Hf2Pt2GaSb (I-42d)

Hf2Pt2GaSb was modelled from Hf2Pt2AlSb (I-42d) by replacing Al by Ga.

r2SCAN: meta-GGA DFT (our DFT code), gave the structure
HSE06: hybrid DFT (VASP), at the r2SCAN geometry

Computing times, on virtual CPUs of a shared AMD EPYC server
Method | k-points | One run
r2SCAN (our DFT code) | 5×5×5 | 2.3 min on 1 CPU
r2SCAN+D3(BJ) (our DFT code) | 5×5×5 | 1.7 min on 1 CPU
mTASK (VASP) | 5×5×5 | not given
revPBE0 (our DFT code) | 3×3×3 | 2.5 min on 2 CPUs
HSE06 (VASP) | 3×3×3 | not given
One run is the wall time to compute the 12-atom cell from scratch, at fixed geometry with those k-points, plus any analysis of its bands, orbitals and charges, which differs between methods. Semilocal runs correct the energies, forces and stresses of revPBE0 (our DFT code) for a coarse k-mesh, and a single run's time leaves them out.

Spin-orbit coupling is left out of the properties listed below, though the crystal holds Pt and Sb. For the thermal conductivity, force constants were fitted to randomly displaced supercells, with k-meshes of their own, for the phonons' Boltzmann equation with three-phonon, four-phonon and isotope scattering. The crystal is perfect, ordered and at its 0 K volume, and conduction and scattering by electrons are left out. With r2SCAN or PBEsol, half of about 90 measured crystals came within a fifth and nine in ten within a factor of 2, not counting the softest and most anharmonic, for which no value is given. A learned potential lacks long-range dipole forces, and is typically 10 to 25% from DFT.

The crystal is tetragonal (I-42d). Its primitive cell in POSCAR format:
Hf2Pt2GaSb
1.0
-3.1305 3.1305 6.246
3.1305 -3.1305 6.246
3.1305 3.1305 -6.246
Ga Sb Hf Pt
2 2 4 4
Direct
0.75 0.25 0.5
0 0 0
0.25 0.75 0.5
0.5 0.5 0
0.9943 0.4943 0.5
0.5057 0.0057 0.5
0.7557 0.7557 0
0.2443 0.2443 0
0.63 0.625 0.505
0.375 0.88 0.005
0.12 0.125 0.495
0.875 0.37 0.995

At 0 K, r2SCAN finds no imaginary vibration at the zone centre.

Property | r2SCAN | HSE06
Band gap (eV) | 1.11 | 1.32
Formation energy (eV/atom) | −1.076 | n/a
Volume per atom (Å³) | 20.40 | n/a
Mean lattice thermal conductivity at 300 K (W/(m K)) | 11.9 | n/a

In r2SCAN the gap is direct; the valence edge is mainly Hf d; the conduction edge is mainly Hf d and Pt d. revPBE0 typically makes a semiconductor's gap 0.6 eV too wide. The hybrid revPBE0 in our DFT code disagrees on the band gap, giving 1.94 eV.